Crystal record: Mo2CrTaN4 (P-3m1)

Mo2CrTaN4 was modelled from Mo2CrRuN4 (P-3m1; itself made from MoN by substitution) by replacing Ru by Ta.

How was it computed?
We optimised the atoms and lattice with plane-wave r2SCAN in our DFT code, keeping the symmetry. For comparison we relaxed it with the hybrid HSE06 (our DFT code) and PBEsol (our DFT code).

Computing times, on virtual CPUs of a shared AMD EPYC server
Method | k-points | One run
r2SCAN (our DFT code) | 14×14×3 | 39 s on 1 CPU
r2SCAN (VASP) | 14×14×3 | not given
PBEsol (our DFT code) | 14×14×3 | 22 s on 1 CPU
r2SCAN+rVV10 (our DFT code) | 14×14×3 | 20 s on 1 CPU
TM (VASP) | 14×14×3 | not given
HSE06 (our DFT code) | 11×11×3 | 28 s on 4 CPUs
HSE12s (our DFT code) | 11×11×3 | 29 s on 4 CPUs
PBEsol+DMFT (w2dynamics) | 20×20×4 | not given
One run is the wall time to compute the 8-atom cell from scratch, at fixed geometry with those k-points, plus any analysis of its bands, orbitals and charges, which differs between methods. DMFT's k-points and times are for primitive cells, which can have fewer atoms, and one run covers its bands and all the iterations of its loop.

The properties listed below are for a state with no moment on Cr. HSE06 tends to make a metal's bands too wide and its moments too large, so a GGA is often nearer to measurement. The density of states is a broadened average over interpolated bands, and can be 20% or more from the value at the Fermi level itself.

Where are the atoms?
The crystal is trigonal (P-3m1). Its primitive cell in extended XYZ format, in Å:
8
Lattice="2.844 0 0 -1.422 2.463 0 0 0 11.1156" pbc="T T T"
N 0 1.642 4.021
N 1.422 0.821 7.095
N 1.422 0.821 9.846
N 0 1.642 1.27
Cr 0 0 0
Mo 0 0 2.637
Mo 0 0 8.479
Ta 0 0 5.558

What does the calculation predict?
Formation energy (eV/atom): r2SCAN gives −0.625, HSE06 gives −0.434, PBEsol gives −0.729
Volume per atom (Å³): r2SCAN gives 9.73, HSE06 gives 9.62, PBEsol gives 9.57
Bulk modulus (GPa): r2SCAN gives 360, HSE06 gives 351, PBEsol gives 369
Density of states at E_F (states/eV per atom): r2SCAN gives 0.45, HSE06 gives 0.26, PBEsol gives 0.45
Shear modulus (GPa): r2SCAN gives 224, HSE06 gives 240, PBEsol gives 229
Debye temperature from elasticity (K): r2SCAN gives 723, HSE06 gives 745, PBEsol gives 729

It has no band gap in r2SCAN, and the states at the Fermi level are mainly Cr d and Mo d. It has none in HSE06 or HSE12s either. Dynamical mean-field theory (PBEsol+DMFT in w2dynamics; U = 5.7 eV and J = 0.7 eV on Cr d; U = 3.7 eV and J = 0.53 eV on Mo d; a static U of 6 eV on N p) describes the paramagnet at 600 K. Such results depend on U and J, and some true Mott insulators stay metals. The paramagnet is a metal whose quasiparticles are damped, so its mass enhancement is rough. It has a mass enhancement of 2.0 and unscreened d moments of up to 1.3 μB.

What is known of its stability?
At 0 K, PBEsol finds no imaginary vibration at the zone centre.